Orthorhombic BaTcN3 from first principles

This crystal was built from BaMnN3 (Cmcm) by replacing Mn by Tc.

How was it computed?
We optimised the atoms and lattice with plane-wave r2SCAN in our DFT code, keeping the symmetry. For comparison we relaxed it with the hybrid HSE06 (our DFT code) and PBEsol (our DFT code).

Computing times, on virtual CPUs of a shared AMD EPYC server
Method | k-points | One run
r2SCAN (our DFT code) | 8×8×6 | 1.8 min on 1 CPU
PBEsol (our DFT code) | 8×8×6 | 80 s on 1 CPU
MS-PBEl (VASP) | 8×8×6 | not given
r2SCAN+rVV10 (our DFT code) | 8×8×6 | 52 s on 1 CPU
HSE06 (our DFT code) | 8×8×6 | 75 s on 8 CPUs
HISS+SOC (our DFT code) | 8×8×6 | 7.5 min on 16 CPUs
PBEsol+DMFT (w2dynamics) | 8×6×8 | not given
One run is the wall time to compute the 10-atom cell from scratch, at fixed geometry with those k-points, plus any analysis of its bands, orbitals and charges, which differs between methods. DMFT's k-points and times are for primitive cells, which can have fewer atoms, and one run covers its bands and all the iterations of its loop.

HSE06 tends to make a metal's bands too wide and its moments too large, so a GGA is often nearer to measurement. The density of states is a broadened average over interpolated bands, and can be 20% or more from the value at the Fermi level itself. A review of the runs doubts the density of states from r2SCAN (our DFT code), PBEsol (our DFT code), MS-PBEl (VASP) and r2SCAN+rVV10 (our DFT code), as the average over energy may be far from the value at the Fermi level itself, and can even change the other way.

What does the calculation predict?
Property | Method and value
Formation energy (eV/atom) | r2SCAN gives −0.508, HSE06 gives −0.314, PBEsol gives −0.508
Volume per atom (Å³) | r2SCAN gives 16.23, HSE06 gives 16.06, PBEsol gives 15.78
Bulk modulus (GPa) | PBEsol gives 90
Density of states at E_F (states/eV per atom) | r2SCAN gives 0.34, HSE06 gives 0.26, PBEsol gives 0.34
Shear modulus (GPa) | PBEsol gives 36
Debye temperature from elasticity (K) | PBEsol gives 331

It has no band gap in r2SCAN, and the states at the Fermi level are mainly Tc d and N p. It has none in HSE06 or HISS+SOC either. The machine-learned potential SevenNet-l3i5 disagrees on the bulk modulus, giving 61 GPa. Dynamical mean-field theory (PBEsol+DMFT in w2dynamics; U = 4.2 eV and J = 0.58 eV on Tc d; a static U of 6 eV on N p) describes the paramagnet at 600 K. Such results depend on U and J, and some true Mott insulators stay metals. The paramagnet is a Fermi liquid. It has a mass enhancement of 1.1 and no large unscreened d moment.

What is known of its stability?
At 0 K, r2SCAN finds no imaginary vibration at the zone centre, though the machine-learned potential SevenNet-l3i5 finds it unstable, with imaginary vibration at the zone centre (down to 71i cm⁻¹).

Where are the atoms?
data_BaTcN3
_symmetry_space_group_name_H-M 'Cmcm'
_symmetry_Int_Tables_number 63
_cell_length_a 4.261
_cell_length_b 13.099
_cell_length_c 5.817
_cell_angle_alpha 90
_cell_angle_beta 90
_cell_angle_gamma 90
loop_
_atom_site_label
_atom_site_fract_x
_atom_site_fract_y
_atom_site_fract_z
N1 0 0 0
N2 0.1495 0.3171 0.25
Tc1 0 0.089 0.75
Ba1 0 0.634 0.25